Relaxed structures: Ta2VN3

Biaxial strain was applied to Ta2VN3 in the (0001) plane. Positive strain is tensile. The atoms and the rest of the lattice relaxed, so that the only stress is the imposed one.

Ta2VN3 (P-6), -0.75% biaxial strain in the (0001) plane, relaxed in LDA (VASP):
{"group": "P-6", "cell": {"a": 5.019, "c": 2.811}, "sites": [["N", "3j", 0.0606, 0.3236, 0], ["Ta", "1d", "1/3", "2/3", 0.5], ["Ta", "1e", "2/3", "1/3", 0], ["V", "1b", 0, 0, 0.5]]}

Ta2VN3 (P-6), -1.5% biaxial strain in the (0001) plane, relaxed in LDA (VASP):
{"group": "P-6", "cell": {"a": 4.981, "c": 2.821}, "sites": [["N", "3j", 0.0618, 0.3233, 0], ["Ta", "1d", "1/3", "2/3", 0.5], ["Ta", "1e", "2/3", "1/3", 0], ["V", "1b", 0, 0, 0.5]]}

Ta2VN3 (P-6), -2.25% biaxial strain in the (0001) plane, relaxed in LDA (VASP):
{"group": "P-6", "cell": {"a": 4.943, "c": 2.833}, "sites": [["N", "3j", 0.0631, 0.3231, 0], ["Ta", "1d", "1/3", "2/3", 0.5], ["Ta", "1e", "2/3", "1/3", 0], ["V", "1b", 0, 0, 0.5]]}

Ta2VN3 (P-6), -2.25% biaxial strain in the (0001) plane, other dimensions held, relaxed in LDA (VASP):
{"group": "P-6", "cell": {"a": 4.943, "c": 2.801}, "sites": [["N", "3j", 0.0627, 0.3225, 0], ["Ta", "1d", "1/3", "2/3", 0.5], ["Ta", "1e", "2/3", "1/3", 0], ["V", "1b", 0, 0, 0.5]]}
